Crystal record: Y4CuO7 (C2/m)

The starting structure is a calculated one from the Alexandria database (agm006081056).

How was it computed?
We optimised the atoms and lattice with plane-wave r2SCAN in our DFT code, keeping the symmetry. For comparison we relaxed it with PBEsol (our DFT code) and the machine-learned potential MACE-MPA-0.

Computing times, on virtual CPUs of a shared AMD EPYC server
Method | k-points | One run
r2SCAN (our DFT code) | 8×8×8 | 2.8 min on 1 CPU
r2SCAN (VASP) | 8×8×8 | not given
PBEsol (our DFT code) | 8×8×8 | 79 s on 1 CPU
TM (VASP) | 8×8×8 | not given
r2SCAN+rVV10 (our DFT code) | 8×8×8 | 76 s on 1 CPU
HSE06 (our DFT code) | 8×8×8 | 48 s on 12 CPUs
MACE-MPA-0 | n/a | under 1 s on 1 CPU
PBEsol+DMFT (w2dynamics) | 10×10×10 | not given
One run is the wall time to compute the 12-atom cell from scratch, at fixed geometry with those k-points, plus any analysis of its bands, orbitals and charges, which differs between methods. DMFT's k-points and times are for primitive cells, which can have fewer atoms, and one run covers its bands and all the iterations of its loop.

A machine-learned potential finds that this structure, once disturbed, distorts and gains at least 31 meV per atom. The density of states is a broadened average over interpolated bands, and can be 20% or more from the value at the Fermi level itself. A review of the runs doubts the band gap from PBEsol+DMFT (w2dynamics), as the run may have ended in a false, metastable or unconverged electronic or spin state.

Where are the atoms?
The crystal is monoclinic (C2/m). Its primitive cell in POSCAR format:
Y4CuO7
1.0
0 -3.8472 0
-6.2483 1.9236 -0.0099
-0.101 1.9236 -6.4255
O Cu Y
7 1 4
Direct
0.5 0 0
0.9104 0.7127 0.1082
0.0896 0.2873 0.8918
0.7948 0.1467 0.4429
0.2052 0.8533 0.5571
0.6337 0.5694 0.6979
0.3663 0.4306 0.3021
0 0 0
0.7466 0.338 0.1552
0.2534 0.662 0.8448
0.5867 0.7779 0.3955
0.4133 0.2221 0.6045

What is known of its stability?
At 0 K, PBEsol finds no imaginary vibration at the zone centre, though MACE-MPA-0 finds it unstable, with imaginary vibration in a supercell of 24 atoms (down to 116i cm⁻¹).

What does the calculation predict?
Formation energy (eV/atom): r2SCAN gives −3.299, PBEsol gives −3.098, MACE-MPA-0 gives −3.144
Volume per atom (Å³): r2SCAN gives 12.87, PBEsol gives 12.63, MACE-MPA-0 gives 13.30
Bulk modulus (GPa): PBEsol gives 142, MACE-MPA-0 gives 137
Density of states within 0.4 eV of E_F (states/eV per atom): r2SCAN gives 0.06, PBEsol gives 0.06

It has no band gap in r2SCAN, and the states at the Fermi level are mainly Cu d and O p. It has none in HSE06 either. Dynamical mean-field theory (PBEsol+DMFT in w2dynamics; U = 9.4 eV and J = 0.98 eV on Cu d; a static U of 8 eV on O p) describes the paramagnet at 600 K. Such results depend on U and J, and some true Mott insulators stay metals. The paramagnet is a Fermi liquid. It has a mass enhancement of 2.0 and no large unscreened d moment.